Magnetic moments of Cu6FeO4 (P42/nmc)

The starting structure is that of Li6ZnO4 (P42/nmc), with Zn replaced by Fe, and Li replaced by Cu.

VASP relaxed the atoms and the lattice in PBE+U, with PBE PAW potentials (O, Fe_pv, Cu), a 520 eV cutoff, Gaussian smearing of 0.05 eV, U = 5.3 eV on Fe d and 3×3×5 k-points along the computed cell's own vectors. r2SCAN was run once at that geometry, with no U, from the same starting spins. The spins are collinear and spin–orbit coupling is left out, so no moment has an orbital part. An atom's moment is the part within a sphere round it, so the atoms' moments needn't add up to the cell's. In a test, such moments on V to Ni lay typically 0.2 to 0.4 μB from measured ordered moments. In a test, a search of spin orders like the one below ended with antiparallel spins for three in four known antiferromagnets, and with parallel ones for seven in eight ferromagnets.

Computing times, on virtual CPUs of a shared server
Method | k-points | Work | Runs | Total CPU time
PBE+U (VASP) | 3×3×5 | 1 cell of 22 atoms, relaxed | 4 | 3.7 h
r2SCAN (VASP) | 3×3×5 | 1 cell of 22 atoms, fixed geometry | 1 | 31 min
A total includes any relaxation, mostly from another method's geometry, and further runs for band edges, spin states, other properties or references, whose cells and meshes can differ.

A machine-learned potential finds that the relaxed structure, once disturbed, distorts and gains about 61 meV per atom or more. The atoms moved far, or the cell changed much in shape, as it relaxed. So its bonds may not be those of the starting structure. In a metal, r2SCAN tends to overstate moments. The PBE+U formation energy is against the pure elements, each relaxed by the same method but with no U on Fe. It includes the fitted corrections of Wang et al. (2021) that the Materials Project uses: −0.687 eV for each O and −2.256 eV for each Fe. In a test on known compounds, such values lay typically 0.05 eV per atom from measured enthalpies, and over 0.18 in one case of ten. It doesn't show whether the crystal is stable against other compounds.

Net spin moment of the 22-atom cell: PBE+U gives 8.00 μB, r2SCAN gives 8.13 μB
Formation energy: PBE+U gives −0.632 eV/atom
Volume: PBE+U gives 12.38 Å³ per atom

In PBE+U the state given has parallel spins, and no gap or one of under 0.1 eV. Its spins started with sizes of 5 μB on Fe and 1 μB on Cu. The crystal was first relaxed from a start with parallel spins, and one other pattern of signs was then tried at that geometry. The first state is the one given. The other had antiparallel spins that cancel, and lay 2 meV per atom of Fe above it. So small a difference leaves the true order open. The relaxation kept the symmetry of the atoms and their starting spins. Any distortions of under 0.02 Å were then averaged out.

The crystal is tetragonal (P42/nmc). Its 22-atom cell in extended XYZ format, in Å:
22
Lattice="7.2187 0 0 0 7.2187 0 0 0 5.2273" pbc="T T T"
O 5.495 0 1.456
O 3.609 1.886 4.07
O 1.886 3.609 1.158
O 0 1.723 3.771
O 0 5.495 3.771
O 3.609 5.333 4.07
O 1.723 0 1.456
O 5.333 3.609 1.158
Fe 3.609 3.609 0
Fe 0 0 2.614
Cu 0 3.609 1.069
Cu 3.609 0 1.545
Cu 2.374 4.845 2.614
Cu 1.235 1.235 0
Cu 5.984 5.984 0
Cu 4.845 2.374 2.614
Cu 1.235 5.984 0
Cu 2.374 2.374 2.614
Cu 4.845 4.845 2.614
Cu 3.609 0 4.159
Cu 0 3.609 3.682
Cu 5.984 1.235 0

Spin moments in μB, in the same order of atoms:
PBE+U: 0.02 0.02 0.02 0.02 0.02 0.02 0.02 0.02 3.70 3.70 0.02 0.02 0.01 0.01 0.01 0.01 0.01 0.01 0.01 0.02 0.02 0.01
r2SCAN: 0.06 0.06 0.06 0.06 0.06 0.06 0.06 0.06 3.58 3.58 0.02 0.02 0.02 0.02 0.02 0.02 0.02 0.02 0.02 0.02 0.02 0.02